Relaxed structures: HfMo2

In HfMo2, every Mo atom was replaced by Fe or W. Each began in the structure of HfMo2, and the atoms and the lattice relaxed within its symmetry.

HfMo2 (Fd-3m), relaxed in rVV10+SOC (our DFT code):
{"group": "Fd-3m", "origin": 2, "cell": {"a": 7.613}, "sites": [["Hf", "8b", 0.125, 0.125, 0.625], ["Mo", "16c", 0, 0, 0]]}

HfMo2 (Fd-3m), relaxed in r2SCAN-L (VASP):
{"group": "Fd-3m", "origin": 2, "cell": {"a": 7.562}, "sites": [["Hf", "8b", 0.125, 0.125, 0.625], ["Mo", "16c", 0, 0, 0]]}

HfMo2 (Fd-3m), relaxed in HSE06 (our DFT code):
{"group": "Fd-3m", "origin": 2, "cell": {"a": 7.533}, "sites": [["Hf", "8b", 0.125, 0.125, 0.625], ["Mo", "16c", 0, 0, 0]]}

HfMo2 (Fd-3m), relaxed in HISS (our DFT code):
{"group": "Fd-3m", "origin": 2, "cell": {"a": 7.523}, "sites": [["Hf", "8b", 0.125, 0.125, 0.625], ["Mo", "16c", 0, 0, 0]]}

HfFe2 (Fd-3m), spin-polarized, relaxed in r2SCAN-L (VASP):
{"group": "Fd-3m", "origin": 2, "cell": {"a": 6.983}, "sites": [["Fe", "16c", 0, 0, 0], ["Hf", "8b", 0.125, 0.125, 0.625]]}

HfFe2 (Fd-3m), spin-polarized, relaxed in HISS (our DFT code) (doubtful):
{"group": "Fd-3m", "origin": 2, "cell": {"a": 7.164}, "sites": [["Fe", "16c", 0, 0, 0], ["Hf", "8b", 0.125, 0.125, 0.625]]}

HfW2 (Fd-3m), relaxed in rVV10+SOC (our DFT code):
{"group": "Fd-3m", "origin": 2, "cell": {"a": 7.657}, "sites": [["Hf", "8b", 0.125, 0.125, 0.625], ["W", "16c", 0, 0, 0]]}

HfW2 (Fd-3m), relaxed in HSE06 (our DFT code):
{"group": "Fd-3m", "origin": 2, "cell": {"a": 7.585}, "sites": [["Hf", "8b", 0.125, 0.125, 0.625], ["W", "16c", 0, 0, 0]]}

HfW2 (Fd-3m), relaxed in HISS (our DFT code):
{"group": "Fd-3m", "origin": 2, "cell": {"a": 7.574}, "sites": [["Hf", "8b", 0.125, 0.125, 0.625], ["W", "16c", 0, 0, 0]]}

HfFe2 (Fd-3m), held on the lattice of HfMo2, spin-polarized, relaxed in PBEsol (VASP):
{"group": "Fd-3m", "origin": 2, "cell": {"a": 7.49}, "sites": [["Fe", "16c", 0, 0, 0], ["Hf", "8b", 0.125, 0.125, 0.625]]}

HfFe2 (Fd-3m), held on the lattice of HfMo2, spin-polarized, relaxed in r2SCAN-L (VASP):
{"group": "Fd-3m", "origin": 2, "cell": {"a": 7.562}, "sites": [["Fe", "16c", 0, 0, 0], ["Hf", "8b", 0.125, 0.125, 0.625]]}

HfFe2 (Fd-3m), held on the lattice of HfMo2, spin-polarized, relaxed in HISS (our DFT code):
{"group": "Fd-3m", "origin": 2, "cell": {"a": 7.523}, "sites": [["Fe", "16c", 0, 0, 0], ["Hf", "8b", 0.125, 0.125, 0.625]]}
